HFeSe2 (Pnma)

The starting structure is that of HFeO2 (Pnma), with O replaced by Se.

Method
GPAW relaxed the cell in PBEsol, with GPAW's PBE PAW data sets, plane waves to 550 eV, Gaussian smearing of 0.1 eV. A copy was also relaxed with the machine-learned potential SevenNet-0.

Computing times, on virtual CPUs of a shared server
Method | k-points | One run
PBEsol (GPAW) | 3×9×6 | 2.5 min on 6 CPUs
SevenNet-0 | n/a | under 1 s on 1 CPU
One run is the wall time to compute the 16-atom cell from scratch, at fixed geometry with those k-points, plus any analysis of its bands, orbitals and charges, which differs between methods.

The density of states is a broadened average over interpolated bands, and can be 20% or more from the value at the Fermi level itself. The properties listed below are for a state with no moment on Fe.

Structure
The crystal is orthorhombic (Pnma). Its primitive cell in fractional coordinates:
a, b, c = 11.926, 3.52, 5.427 Å; α, β, γ = 90°, 90°, 90°
H 0.3888 0.75 0.4821
H 0.1112 0.25 0.9821
H 0.6112 0.25 0.5179
H 0.8888 0.75 0.0179
Fe 0.1361 0.75 0.5135
Fe 0.8639 0.25 0.4865
Fe 0.6361 0.75 0.9865
Fe 0.3639 0.25 0.0135
Se 0.4542 0.75 0.8008
Se 0.7034 0.25 0.7364
Se 0.7966 0.75 0.2364
Se 0.2034 0.25 0.7636
Se 0.5458 0.25 0.1992
Se 0.9542 0.75 0.6992
Se 0.0458 0.25 0.3008
Se 0.2966 0.75 0.2636

Stability
At 0 K, SevenNet-0 finds no imaginary vibration in a supercell of 64 atoms.

Properties
Property | PBEsol | SevenNet-0
Formation energy (eV/atom) | −0.175 | −0.148
Volume per atom (Å³) | 14.24 | 15.60
Bulk modulus (GPa) | n/a | 53
Density of states within 0.4 eV of E_F (states/eV per atom) | 0.62 | n/a

It has no band gap in PBEsol, and the states at the Fermi level are mainly Fe d.